Relaxed structures: GeTe

Biaxial strain was applied to GeTe in the (11-20) plane. Positive strain is tensile. The atoms and the rest of the lattice relaxed, so that the only stress is the imposed one.

GeTe (R3m), -1.6% biaxial strain in the (11-20) plane, relaxed in PBEsol (VASP):
{"group": "Cm", "cell": {"a": 7.095, "b": 4.193, "c": 4.173, "beta": 124.52}, "sites": [["Ge", "2a", 0.4994, 0.5, 0.0004], ["Te", "2a", 0.4796, 0, 0.4366]]}

GeTe (R3m), -1.6% biaxial strain in the (11-20) plane, relaxed in r2SCAN (GPAW):
{"group": "Cm", "cell": {"a": 7.122, "b": 4.207, "c": 4.313, "beta": 123.39}, "sites": [["Ge", "2a", 0.0054, 0, 0.0175], ["Te", "2a", 0.4736, 0, 0.4195]]}

GeTe (R3m), -0.8% biaxial strain in the (11-20) plane, relaxed in r2SCAN (GPAW):
{"group": "Cm", "cell": {"a": 7.18, "b": 4.193, "c": 4.348, "beta": 123.39}, "sites": [["Ge", "2a", 0.0063, 0, 0.0196], ["Te", "2a", 0.4727, 0, 0.4174]]}

GeTe (R3m), +0.8% biaxial strain in the (11-20) plane, relaxed in r2SCAN (GPAW):
{"group": "Cm", "cell": {"a": 7.296, "b": 4.165, "c": 4.419, "beta": 123.39}, "sites": [["Ge", "2a", 0.0082, 0, 0.0238], ["Te", "2a", 0.4708, 0, 0.4132]]}

GeTe (R3m), +1.6% biaxial strain in the (11-20) plane, relaxed in r2SCAN (GPAW):
{"group": "Cm", "cell": {"a": 7.354, "b": 4.151, "c": 4.454, "beta": 123.39}, "sites": [["Ge", "2a", 0.0092, 0, 0.026], ["Te", "2a", 0.4698, 0, 0.411]]}

GeTe (R3m), +1.6% biaxial strain in the (11-20) plane, other dimensions held, relaxed in r2SCAN (GPAW):
{"group": "Cm", "cell": {"a": 7.354, "b": 4.179, "c": 4.454, "beta": 123.39}, "sites": [["Ge", "2a", 0.0089, 0, 0.0263], ["Te", "2a", 0.4701, 0, 0.4107]]}
